Relaxed structures: MgInAlO4

Biaxial strain was applied to MgInAlO4 in the (0001) plane. Positive strain is tensile. Indices refer to the conventional cell of the ordered crystal (R3m). The atoms and the rest of the lattice relaxed, so that the only stress is the imposed one.

MgInAlO4 (R3m), -0.8% biaxial strain in the (0001) plane, relaxed in PBEsol (VASP):
{"group": "R3m", "cell": {"a": 3.259, "c": 25.347}, "sites": [["Al", "3a", 0, 0, 0.788], ["In", "3a", 0, 0, 0.0036], ["Mg", "3a", 0, 0, 0.2156], ["O", "3a", 0, 0, 0.1227], ["O", "3a", 0, 0, 0.294], ["O", "3a", 0, 0, 0.7144], ["O", "3a", 0, 0, 0.8617]]}

MgInAlO4 (R3m), +0.8% biaxial strain in the (0001) plane, relaxed in PBEsol (VASP):
{"group": "R3m", "cell": {"a": 3.311, "c": 25.0}, "sites": [["Al", "3a", 0, 0, 0.212], ["In", "3a", 0, 0, 0.9966], ["Mg", "3a", 0, 0, 0.7852], ["O", "3a", 0, 0, 0.1377], ["O", "3a", 0, 0, 0.2861], ["O", "3a", 0, 0, 0.7056], ["O", "3a", 0, 0, 0.877]]}

MgInAlO4 (R3m), +1.6% biaxial strain in the (0001) plane, relaxed in PBEsol (VASP):
{"group": "R3m", "cell": {"a": 3.338, "c": 24.832}, "sites": [["Al", "3a", 0, 0, 0.788], ["In", "3a", 0, 0, 0.0033], ["Mg", "3a", 0, 0, 0.2145], ["O", "3a", 0, 0, 0.1232], ["O", "3a", 0, 0, 0.2947], ["O", "3a", 0, 0, 0.7137], ["O", "3a", 0, 0, 0.8626]]}

MgInAlO4 (R3m), +1.6% biaxial strain in the (0001) plane, other dimensions held, relaxed in PBEsol (VASP):
{"group": "R3m", "cell": {"a": 3.338, "c": 25.172}, "sites": [["Al", "3a", 0, 0, 0.7879], ["In", "3a", 0, 0, 0.0036], ["Mg", "3a", 0, 0, 0.2147], ["O", "3a", 0, 0, 0.123], ["O", "3a", 0, 0, 0.2947], ["O", "3a", 0, 0, 0.714], ["O", "3a", 0, 0, 0.8621]]}
